Relaxed structures: HfNb2

The amount of Mn in HfNb2 was varied, by putting it in place of one Hf atom in cells of 36, 18 and 12 atoms. In each cell the atoms and the lattice relaxed.

Mn substituting for Hf in HfNb2 (P-3m1), 8.33% Mn, relaxed in PBEsol:
{"group": "P31m", "cell": {"a": 8.116, "c": 11.592}, "sites": [["Hf", "1a", 0, 0, 0.9231], ["Hf", "2b", "1/3", "2/3", 0.423], ["Hf", "2b", "1/3", "2/3", 0.9233], ["Hf", "3c", 0, 0.658, 0.5793], ["Hf", "3c", 0, 0.6663, 0.0797], ["Mn", "1a", 0, 0, 0.4189], ["Nb", "1a", 0, 0, 0.1886], ["Nb", "1a", 0, 0, 0.6612], ["Nb", "2b", "1/3", "2/3", 0.177], ["Nb", "2b", "1/3", "2/3", 0.6786], ["Nb", "3c", 0, 0.3033, 0.4912], ["Nb", "3c", 0, 0.3318, 0.9987], ["Nb", "3c", 0, 0.332, 0.748], ["Nb", "3c", 0, 0.3371, 0.2495], ["Nb", "3c", 0, 0.6728, 0.8254], ["Nb", "3c", 0, 0.6811, 0.3298]]}

Mn substituting for Hf in HfNb2 (P-3m1), 16.7% Mn, relaxed in PBEsol:
18
Lattice="4.6518 0 5.8 -2.3259 4.0286 5.8 -2.3259 -4.0286 5.8" pbc="T T T"
Nb -0.038 -0.003 2.884
Nb 0.196 0.127 5.708
Hf 2.315 -1.418 6.741
Hf -2.256 -1.315 6.741
Hf -0.059 2.732 6.741
Nb 2.326 1.343 7.687
Nb -2.326 1.343 7.852
Nb 0 -2.686 8.001
Nb 0.016 0.034 8.684
Nb -2.246 -1.391 9.639
Nb 2.244 -1.388 9.639
Nb 0.002 2.779 9.639
Mn 0 -2.686 10.649
Hf -2.326 1.343 10.72
Hf 2.326 1.343 10.671
Nb 2.118 -3.922 11.508
Nb 0.012 -0.234 11.508
Nb 0.022 -0.031 14.484

Mn substituting for Hf in HfNb2 (P-3m1), 25% Mn, relaxed in PBEsol:
12
Lattice="4.6641 0 0 -2.3321 4.0393 0 0 0 11.2732" pbc="T T T"
Nb 0 0 0.034
Hf 0 2.693 0.943
Nb 2.332 1.346 2.181
Nb 0 0 2.85
Nb 0 2.693 3.836
Mn 2.332 1.346 4.735
Nb 0 0 5.482
Hf 0 2.693 6.542
Nb 2.332 1.346 7.378
Nb 0 0 8.357
Nb 0 2.693 9.288
Hf 2.332 1.346 10.376
